Relaxed structures: MoO3

One point defect at a time was put into MoO3: O vacancy (next to 2 Mo); O interstitial. The perfect cell has 32 atoms. Its lattice was held, and the atoms relaxed.

A neutral O vacancy (next to 2 Mo) in MoO3 (Pnna), 32-atom cell, relaxed in PBEsol:
{"group": "C2", "cell": {"a": 11.139, "b": 10.926, "c": 9.121, "beta": 127.64}, "sites": [["Mo", "4c", 0.0851, 0.8123, 0.7508], ["Mo", "4c", 0.0876, 0.3046, 0.7531], ["Mo", "4c", 0.1607, 0.558, 0.246], ["Mo", "4c", 0.1691, 0.0558, 0.2629], ["O", "2a", 0, 0.5861, 0], ["O", "2b", 0, 0.319, 0.5], ["O", "2b", 0, 0.838, 0.5], ["O", "4c", 0.0004, 0.4302, 0.7723], ["O", "4c", 0.005, 0.9357, 0.7892], ["O", "4c", 0.0171, 0.1819, 0.2479], ["O", "4c", 0.0297, 0.6898, 0.2815], ["O", "4c", 0.225, 0.1786, 0.7274], ["O", "4c", 0.2318, 0.6806, 0.734], ["O", "4c", 0.2432, 0.0317, 0.4989], ["O", "4c", 0.2451, 0.4344, 0.2192], ["O", "4c", 0.246, 0.7855, 0.999], ["O", "4c", 0.248, 0.9342, 0.2243]]}

A neutral O interstitial in MoO3 (Pnna), 32-atom cell, relaxed in PBEsol:
33
Lattice="-0.0215 5.4629 5.5697 -0.0215 -5.4629 5.5697 7.2225 -5.4629 0.0279" pbc="T T T"
O 1.809 -1.5 0.932
O 7.12 -5.459 1.866
O 3.841 -2.518 2.446
Mo 7.165 -4.161 3.012
O 1.836 1.437 3.107
O 1.78 -3.954 3.345
O 5.37 -4.256 3.683
Mo 3.524 -4.146 3.962
O 0.217 -0.158 4.619
O 3.286 -0.208 4.744
O 0.255 2.548 4.72
O 3.335 -5.611 4.844
O 0.035 -2.84 4.79
O 3.466 -2.935 5.262
Mo 0.043 3.951 5.73
O 5.447 -1.612 5.826
Mo 0.017 -1.424 5.797
O 5.364 -6.805 6.014
O 1.746 -1.502 6.487
Mo 3.65 -1.425 6.575
Mo 3.627 -6.842 6.724
O 4.582 0.169 6.971
O 7.117 -5.424 7.464
O 3.309 0.366 7.55
O 6.926 -8.234 7.573
O 3.709 -5.326 7.574
O 6.976 -2.754 7.578
O 3.871 -2.403 7.964
Mo 7.124 -4.127 8.624
O 5.364 -4.248 9.237
Mo 3.495 -4.188 9.452
O 0.196 -0.192 10.181
O 3.437 -2.992 10.712
